Relaxed structures: Sc4AgZn

Films of Sc4AgZn were cut with (110) or (101) faces. Each has the bulk's composition, and bare surfaces. The in-plane lattice was held at the bulk's, and all atoms relaxed.

Sc4AgZn (P4/mmm), relaxed in r2SCAN+SOC:
{"group": "P4/mmm", "cell": {"a": 3.292, "c": 11.839}, "sites": [["Ag", "1a", 0, 0, 0], ["Sc", "2g", 0, 0, 0.3576], ["Sc", "2h", 0.5, 0.5, 0.154], ["Zn", "1d", 0.5, 0.5, 0.5]]}

The (110) surface of Sc4AgZn (P4/mmm), 9.2 Å film, relaxed in r2SCAN+SOC:
24
Lattice="11.8404 0 0 0 4.655 0 0 0 19.9062" pbc="T T F"
Zn 5.92 0 6.521
Sc 1.796 0 6.599
Sc 10.045 0 6.599
Ag 0 2.327 6.61
Sc 4.232 2.327 6.604
Sc 7.608 2.327 6.604
Sc 4.165 0 8.725
Sc 7.675 0 8.725
Sc 1.876 2.327 8.741
Sc 9.965 2.327 8.741
Ag 0 0 8.828
Zn 5.92 2.327 8.872
Zn 5.92 0 11.034
Ag 0 2.327 11.078
Sc 1.876 0 11.165
Sc 9.965 0 11.165
Sc 4.165 2.327 11.181
Sc 7.675 2.327 11.181
Ag 0 0 13.296
Sc 4.232 0 13.302
Sc 7.608 0 13.302
Sc 1.796 2.327 13.307
Sc 10.045 2.327 13.307
Zn 5.92 2.327 13.385

The (101) surface of Sc4AgZn (P4/mmm), 9.4 Å film, relaxed in r2SCAN:
18
Lattice="12.2889 0 0 0 3.292 0 0 0 21.5044" pbc="T T F"
Sc 7.145 0 6.589
Sc 1.652 1.646 6.716
Zn 4.909 1.646 7.406
Ag 11.608 0 7.602
Sc 9.243 1.646 8.602
Sc 3.096 0 8.857
Sc 6.435 0 9.484
Sc 0.434 1.646 9.675
Ag 10.512 0 10.752
Zn 4.367 1.646 10.752
Sc 8.301 1.646 11.829
Sc 2.3 0 12.02
Sc 5.639 0 12.647
Sc 11.78 1.646 12.902
Ag 9.415 0 13.903
Zn 3.826 1.646 14.098
Sc 7.082 1.646 14.788
Sc 1.59 0 14.915

The (101) surface of Sc4AgZn (P4/mmm), 9.4 Å film, relaxed in PBEsol:
18
Lattice="12.1074 0 0 0 3.2555 0 0 0 21.5044" pbc="T T F"
Sc 7.109 0 6.66
Sc 1.615 1.628 6.757
Zn 4.869 1.628 7.443
Ag 11.419 0 7.643
Sc 9.095 1.628 8.657
Sc 3.056 0 8.861
Sc 6.359 0 9.522
Sc 0.459 1.628 9.695
Ag 10.357 0 10.752
Zn 4.303 1.628 10.752
Sc 8.146 1.628 11.809
Sc 2.247 0 11.982
Sc 5.55 0 12.643
Sc 11.618 1.628 12.847
Ag 9.294 0 13.862
Zn 3.737 1.628 14.062
Sc 6.99 1.628 14.747
Sc 1.497 0 14.844

The (101) surface of Sc4AgZn (P4/mmm), 9.4 Å film, relaxed in r2SCAN+SOC:
18
Lattice="12.2893 0 0 0 3.2915 0 0 0 21.5044" pbc="T T F"
Sc 7.144 0 6.588
Sc 1.65 1.646 6.715
Zn 4.908 1.646 7.405
Ag 11.611 0 7.605
Sc 9.244 1.646 8.601
Sc 3.098 0 8.857
Sc 6.437 0 9.486
Sc 0.434 1.646 9.678
Ag 10.512 0 10.752
Zn 4.367 1.646 10.752
Sc 8.301 1.646 11.826
Sc 2.298 0 12.019
Sc 5.637 0 12.648
Sc 11.78 1.646 12.903
Ag 9.413 0 13.899
Zn 3.827 1.646 14.099
Sc 7.085 1.646 14.79
Sc 1.591 0 14.916
